NaLi2Se3S6 (Imm2)

NaLi2Se3S6 was modelled from LiO3 (Imm2) by replacing 33.3% of the Li by Na in an ordered pattern, then replacing O by Se, then replacing 66.7% of the Se by S in an ordered pattern.

r2SCAN: meta-GGA DFT (our DFT code), gave the structure
HSE06: hybrid DFT (our DFT code), relaxed for itself
PBEsol: plane-wave DFT (our DFT code), relaxed for itself

Computing times, on virtual CPUs of a shared AMD EPYC server
Method | k-points | One run
r2SCAN (our DFT code) | 6×6×6 | 2.3 min on 1 CPU
PBEsol (our DFT code) | 6×6×6 | 94 s on 1 CPU
MS1 (VASP) | 6×6×6 | not given
r2SCAN+D3(BJ)-ATM (our DFT code) | 6×6×6 | 65 s on 1 CPU
HSE06 (our DFT code) | 6×6×6 | 73 s on 8 CPUs
One run is the wall time to compute the 12-atom cell from scratch, at fixed geometry with those k-points, plus any analysis of its bands, orbitals and charges, which differs between methods.

A machine-learned potential finds that this structure, once disturbed, distorts and gains at least 16 meV per atom. The formation energy's elemental references include the S8 molecule. HSE06 tends to make a metal's bands too wide and its moments too large, so a GGA is often nearer to measurement. The density of states is a broadened average over interpolated bands, and can be 20% or more from the value at the Fermi level itself.

The crystal is orthorhombic (Imm2). Its primitive cell in POSCAR format:
NaLi2Se3S6
1.0
0 6.8832 0
5.2843 -3.4416 -3.6576
-5.2843 -3.4416 -3.6576
Na Li Se S
1 2 3 6
Direct
0.9682 0.9682 0.9682
0.9854 0.3212 0.6496
0.9854 0.6496 0.3212
0.4753 0.4753 0.4753
0.4907 0.8194 0.162
0.4907 0.162 0.8194
0.8999 0.6474 0.6474
0.9138 0.9927 0.3413
0.9138 0.3413 0.9927
0.4201 0.3413 0.9927
0.395 0.6474 0.6474
0.4201 0.9927 0.3413

At 0 K, r2SCAN finds no imaginary vibration at the zone centre, though the machine-learned potential MACE-MPA-0 finds almost no stiffness against one strain.

Formation energy (eV/atom): r2SCAN gives −0.495, HSE06 gives −0.397, PBEsol gives −0.429
Volume per atom (Å³): r2SCAN gives 22.17, HSE06 gives 22.13, PBEsol gives 20.56
Density of states within 0.4 eV of E_F (states/eV per atom): r2SCAN gives 0.19, HSE06 gives 0.14, PBEsol gives 0.25

It has no band gap in r2SCAN, and the states at the Fermi level are mainly S p and Se p. It has none in HSE06 either. The machine-learned potential MACE-MPA-0 disagrees on the volume per atom, giving 25.44 Å³.